Relaxed structures: YRhAu2

In YRhAu2, one Y atom in 8 was replaced by Sr, Lu or Hf. All runs used one cell of 32 atoms, in which the atoms and the lattice relaxed.

YRhAu2 (P4/mmm), relaxed in PBEsol:
{"group": "P4/mmm", "cell": {"a": 4.043, "c": 4.305}, "sites": [["Au", "2e", 0, 0.5, 0.5], ["Rh", "1c", 0.5, 0.5, 0], ["Y", "1a", 0, 0, 0]]}

YRhAu2 (P4/mmm), relaxed in r2SCAN+SOC:
{"group": "P4/mmm", "cell": {"a": 4.072, "c": 4.342}, "sites": [["Au", "2e", 0, 0.5, 0.5], ["Rh", "1c", 0.5, 0.5, 0], ["Y", "1a", 0, 0, 0]]}

YRhAu2 (P4/mmm), relaxed in HISS:
{"group": "P4/mmm", "cell": {"a": 4.044, "c": 4.394}, "sites": [["Au", "2e", 0, 0.5, 0.5], ["Rh", "1c", 0.5, 0.5, 0], ["Y", "1a", 0, 0, 0]]}

YRhAu2 (P4/mmm), relaxed in HSE06:
{"group": "P4/mmm", "cell": {"a": 4.058, "c": 4.38}, "sites": [["Au", "2e", 0, 0.5, 0.5], ["Rh", "1c", 0.5, 0.5, 0], ["Y", "1a", 0, 0, 0]]}

Sr substituting for Y in YRhAu2 (P4/mmm), 1 in 8, relaxed in r2SCAN:
{"group": "I4/mmm", "cell": {"a": 11.546, "c": 8.758}, "sites": [["Au", "16k", 0.1248, 0.3752, 0.25], ["Au", "16m", 0.1262, 0.1262, 0.254], ["Rh", "8i", 0, 0.2562, 0], ["Rh", "8j", 0, 0.2503, 0.5], ["Sr", "2a", 0, 0, 0], ["Y", "2b", 0, 0, 0.5], ["Y", "4c", 0, 0.5, 0], ["Y", "8h", 0.249, 0.249, 0]]}

Sr substituting for Y in YRhAu2 (P4/mmm), 1 in 8, relaxed in PBEsol:
{"group": "I4/mmm", "cell": {"a": 11.437, "c": 8.664}, "sites": [["Au", "16k", 0.1248, 0.3752, 0.25], ["Au", "16m", 0.1261, 0.1261, 0.2536], ["Rh", "8i", 0, 0.2554, 0], ["Rh", "8j", 0, 0.2504, 0.5], ["Sr", "2a", 0, 0, 0], ["Y", "2b", 0, 0, 0.5], ["Y", "4c", 0, 0.5, 0], ["Y", "8h", 0.2491, 0.2491, 0]]}

Sr substituting for Y in YRhAu2 (P4/mmm), 1 in 8, relaxed in r2SCAN+SOC:
{"group": "I4/mmm", "cell": {"a": 11.519, "c": 8.748}, "sites": [["Au", "16k", 0.1248, 0.3752, 0.25], ["Au", "16m", 0.1262, 0.1262, 0.254], ["Rh", "8i", 0, 0.256, 0], ["Rh", "8j", 0, 0.2503, 0.5], ["Sr", "2a", 0, 0, 0], ["Y", "2b", 0, 0, 0.5], ["Y", "4c", 0, 0.5, 0], ["Y", "8h", 0.249, 0.249, 0]]}

Sr substituting for Y in YRhAu2 (P4/mmm), 1 in 8, relaxed in HISS:
{"group": "I4/mmm", "cell": {"a": 11.437, "c": 8.856}, "sites": [["Au", "16k", 0.1248, 0.3752, 0.25], ["Au", "16m", 0.1261, 0.1261, 0.2538], ["Rh", "8i", 0, 0.2562, 0], ["Rh", "8j", 0, 0.2503, 0.5], ["Sr", "2a", 0, 0, 0], ["Y", "2b", 0, 0, 0.5], ["Y", "4c", 0, 0.5, 0], ["Y", "8h", 0.249, 0.249, 0]]}

Sr substituting for Y in YRhAu2 (P4/mmm), 1 in 8, relaxed in HSE06:
{"group": "I4/mmm", "cell": {"a": 11.483, "c": 8.822}, "sites": [["Au", "16k", 0.1248, 0.3752, 0.25], ["Au", "16m", 0.1261, 0.1261, 0.2539], ["Rh", "8i", 0, 0.2563, 0], ["Rh", "8j", 0, 0.2503, 0.5], ["Sr", "2a", 0, 0, 0], ["Y", "2b", 0, 0, 0.5], ["Y", "4c", 0, 0.5, 0], ["Y", "8h", 0.249, 0.249, 0]]}

Lu substituting for Y in YRhAu2 (P4/mmm), 1 in 8, relaxed in r2SCAN:
{"group": "I4/mmm", "cell": {"a": 11.533, "c": 8.676}, "sites": [["Au", "16k", 0.1251, 0.3749, 0.25], ["Au", "16m", 0.1245, 0.1245, 0.248], ["Lu", "2a", 0, 0, 0], ["Rh", "8i", 0, 0.2485, 0], ["Rh", "8j", 0, 0.2497, 0.5], ["Y", "2b", 0, 0, 0.5], ["Y", "4c", 0, 0.5, 0], ["Y", "8h", 0.2493, 0.2493, 0.5]]}

Lu substituting for Y in YRhAu2 (P4/mmm), 1 in 8, relaxed in PBEsol:
{"group": "I4/mmm", "cell": {"a": 11.422, "c": 8.598}, "sites": [["Au", "16k", 0.1251, 0.3749, 0.25], ["Au", "16m", 0.1245, 0.1245, 0.2483], ["Lu", "2a", 0, 0, 0], ["Rh", "8i", 0, 0.2488, 0], ["Rh", "8j", 0, 0.2497, 0.5], ["Y", "2b", 0, 0, 0.5], ["Y", "4c", 0, 0.5, 0], ["Y", "8h", 0.2494, 0.2494, 0.5]]}

Lu substituting for Y in YRhAu2 (P4/mmm), 1 in 8, relaxed in r2SCAN+SOC:
{"group": "I4/mmm", "cell": {"a": 11.503, "c": 8.669}, "sites": [["Au", "16k", 0.1251, 0.3749, 0.25], ["Au", "16m", 0.1244, 0.1244, 0.248], ["Lu", "2a", 0, 0, 0], ["Rh", "8i", 0, 0.2484, 0], ["Rh", "8j", 0, 0.2497, 0.5], ["Y", "2b", 0, 0, 0.5], ["Y", "4c", 0, 0.5, 0], ["Y", "8h", 0.2493, 0.2493, 0.5]]}

Lu substituting for Y in YRhAu2 (P4/mmm), 1 in 8, relaxed in HISS:
{"group": "I4/mmm", "cell": {"a": 11.426, "c": 8.774}, "sites": [["Au", "16k", 0.1251, 0.3749, 0.25], ["Au", "16m", 0.1246, 0.1246, 0.2485], ["Lu", "2a", 0, 0, 0], ["Rh", "8i", 0, 0.2489, 0], ["Rh", "8j", 0, 0.2497, 0.5], ["Y", "2b", 0, 0, 0.5], ["Y", "4c", 0, 0.5, 0], ["Y", "8h", 0.2495, 0.2495, 0.5]]}

Lu substituting for Y in YRhAu2 (P4/mmm), 1 in 8, relaxed in HSE06:
{"group": "I4/mmm", "cell": {"a": 11.467, "c": 8.747}, "sites": [["Au", "16k", 0.1251, 0.3749, 0.25], ["Au", "16m", 0.1246, 0.1246, 0.2486], ["Lu", "2a", 0, 0, 0], ["Rh", "8i", 0, 0.2491, 0], ["Rh", "8j", 0, 0.2497, 0.5], ["Y", "2b", 0, 0, 0.5], ["Y", "4c", 0, 0.5, 0], ["Y", "8h", 0.2495, 0.2495, 0.5]]}

Hf substituting for Y in YRhAu2 (P4/mmm), 1 in 8, relaxed in r2SCAN:
{"group": "I4/mmm", "cell": {"a": 11.556, "c": 8.617}, "sites": [["Au", "16k", 0.1252, 0.3748, 0.25], ["Au", "16m", 0.1236, 0.1236, 0.2467], ["Hf", "2a", 0, 0, 0], ["Rh", "8i", 0, 0.2414, 0], ["Rh", "8j", 0, 0.2498, 0.5], ["Y", "2b", 0, 0, 0.5], ["Y", "4c", 0, 0.5, 0], ["Y", "8h", 0.2488, 0.2488, 0.5]]}

Hf substituting for Y in YRhAu2 (P4/mmm), 1 in 8, relaxed in PBEsol:
{"group": "I4/mmm", "cell": {"a": 11.456, "c": 8.529}, "sites": [["Au", "16k", 0.1253, 0.3747, 0.25], ["Au", "16m", 0.1237, 0.1237, 0.2467], ["Hf", "2a", 0, 0, 0], ["Rh", "8i", 0, 0.2428, 0], ["Rh", "8j", 0, 0.2496, 0.5], ["Y", "2b", 0, 0, 0.5], ["Y", "4c", 0, 0.5, 0], ["Y", "8h", 0.2488, 0.2488, 0.5]]}

Hf substituting for Y in YRhAu2 (P4/mmm), 1 in 8, relaxed in r2SCAN+SOC:
{"group": "I4/mmm", "cell": {"a": 11.537, "c": 8.597}, "sites": [["Au", "16k", 0.1253, 0.3747, 0.25], ["Au", "16m", 0.1236, 0.1236, 0.2465], ["Hf", "2a", 0, 0, 0], ["Rh", "8i", 0, 0.2417, 0], ["Rh", "8j", 0, 0.2497, 0.5], ["Y", "2b", 0, 0, 0.5], ["Y", "4c", 0, 0.5, 0], ["Y", "8h", 0.2487, 0.2487, 0.5]]}

Hf substituting for Y in YRhAu2 (P4/mmm), 1 in 8, relaxed in HISS:
{"group": "I4/mmm", "cell": {"a": 11.461, "c": 8.692}, "sites": [["Au", "16k", 0.1252, 0.3748, 0.25], ["Au", "16m", 0.1238, 0.1238, 0.247], ["Hf", "2a", 0, 0, 0], ["Rh", "8i", 0, 0.2413, 0], ["Rh", "8j", 0, 0.2498, 0.5], ["Y", "2b", 0, 0, 0.5], ["Y", "4c", 0, 0.5, 0], ["Y", "8h", 0.2489, 0.2489, 0.5]]}

Hf substituting for Y in YRhAu2 (P4/mmm), 1 in 8, relaxed in HSE06:
{"group": "I4/mmm", "cell": {"a": 11.503, "c": 8.667}, "sites": [["Au", "16k", 0.1252, 0.3748, 0.25], ["Au", "16m", 0.1238, 0.1238, 0.247], ["Hf", "2a", 0, 0, 0], ["Rh", "8i", 0, 0.2414, 0], ["Rh", "8j", 0, 0.2498, 0.5], ["Y", "2b", 0, 0, 0.5], ["Y", "4c", 0, 0.5, 0], ["Y", "8h", 0.2488, 0.2488, 0.5]]}
